Relaxed structures: Na3CuO3

Biaxial strain was applied to Na3CuO3 in the (110) plane. Positive strain is tensile. Indices refer to the conventional cell of the ordered crystal (P42/mnm). The atoms and the rest of the lattice relaxed, so that the only stress is the imposed one.

Na3CuO3 (P42/mnm), relaxed in PBEsol (VASP):
{"group": "P4_2/mnm", "cell": {"a": 9.164, "c": 4.436}, "sites": [["Cu", "4f", 0.1094, 0.8906, 0.5], ["Na", "4f", 0.1492, 0.1492, 0], ["Na", "8i", 0.1266, 0.6293, 0], ["O", "4g", 0.0946, 0.0946, 0.5], ["O", "8i", 0.1057, 0.6917, 0.5]]}

Na3CuO3 (P42/mnm), -1.5% biaxial strain in the (110) plane, relaxed in PBEsol (VASP):
{"group": "Cmmm", "cell": {"a": 12.765, "b": 13.072, "c": 4.369}, "sites": [["Cu", "4h", 0.1098, 0, 0.5], ["Cu", "4i", 0, 0.391, 0], ["Na", "4h", 0.1479, 0.5, 0.5], ["Na", "4i", 0, 0.1503, 0], ["Na", "8p", 0.2486, 0.1205, 0], ["Na", "8q", 0.124, 0.2518, 0.5], ["O", "4g", 0.0954, 0.5, 0], ["O", "4j", 0, 0.0941, 0.5], ["O", "8p", 0.1018, 0.2937, 0], ["O", "8q", 0.2077, 0.1012, 0.5]]}

Na3CuO3 (P42/mnm), -0.75% biaxial strain in the (110) plane, relaxed in PBEsol (VASP):
{"group": "Cmmm", "cell": {"a": 12.862, "b": 13.016, "c": 4.402}, "sites": [["Cu", "4h", 0.1096, 0, 0.5], ["Cu", "4i", 0, 0.3908, 0], ["Na", "4h", 0.1486, 0.5, 0.5], ["Na", "4i", 0, 0.1497, 0], ["Na", "8p", 0.2486, 0.1213, 0], ["Na", "8q", 0.123, 0.2516, 0.5], ["O", "4g", 0.095, 0.5, 0], ["O", "4j", 0, 0.0944, 0.5], ["O", "8p", 0.1015, 0.2933, 0], ["O", "8q", 0.2074, 0.1013, 0.5]]}

Na3CuO3 (P42/mnm), +0.75% biaxial strain in the (110) plane, relaxed in PBEsol (VASP):
{"group": "Cmmm", "cell": {"a": 12.907, "b": 13.057, "c": 4.469}, "sites": [["Cu", "4g", 0.1096, 0.5, 0], ["Cu", "4j", 0, 0.1091, 0.5], ["Na", "4g", 0.1487, 0, 0], ["Na", "4j", 0, 0.35, 0.5], ["Na", "8p", 0.1228, 0.2487, 0], ["Na", "8q", 0.2489, 0.3789, 0.5], ["O", "4h", 0.0948, 0, 0.5], ["O", "4i", 0, 0.4058, 0], ["O", "8p", 0.2073, 0.3989, 0], ["O", "8q", 0.1014, 0.2066, 0.5]]}

Na3CuO3 (P42/mnm), +1.5% biaxial strain in the (110) plane, relaxed in PBEsol (VASP):
{"group": "Cmmm", "cell": {"a": 12.86, "b": 13.154, "c": 4.502}, "sites": [["Cu", "4g", 0.1097, 0.5, 0], ["Cu", "4j", 0, 0.1089, 0.5], ["Na", "4g", 0.1483, 0, 0], ["Na", "4j", 0, 0.3493, 0.5], ["Na", "8p", 0.1234, 0.2488, 0], ["Na", "8q", 0.2493, 0.3799, 0.5], ["O", "4h", 0.095, 0, 0.5], ["O", "4i", 0, 0.4063, 0], ["O", "8p", 0.2076, 0.3992, 0], ["O", "8q", 0.1014, 0.2061, 0.5]]}

Na3CuO3 (P42/mnm), +1.5% biaxial strain in the (110) plane, other dimensions held, relaxed in PBEsol (VASP):
{"group": "Cmmm", "cell": {"a": 12.96, "b": 13.154, "c": 4.502}, "sites": [["Cu", "4g", 0.1093, 0.5, 0], ["Cu", "4j", 0, 0.1087, 0.5], ["Na", "4g", 0.1493, 0, 0], ["Na", "4j", 0, 0.3491, 0.5], ["Na", "8p", 0.1227, 0.2495, 0], ["Na", "8q", 0.2498, 0.3797, 0.5], ["O", "4h", 0.0945, 0, 0.5], ["O", "4i", 0, 0.4064, 0], ["O", "8p", 0.2068, 0.3994, 0], ["O", "8q", 0.101, 0.2058, 0.5]]}
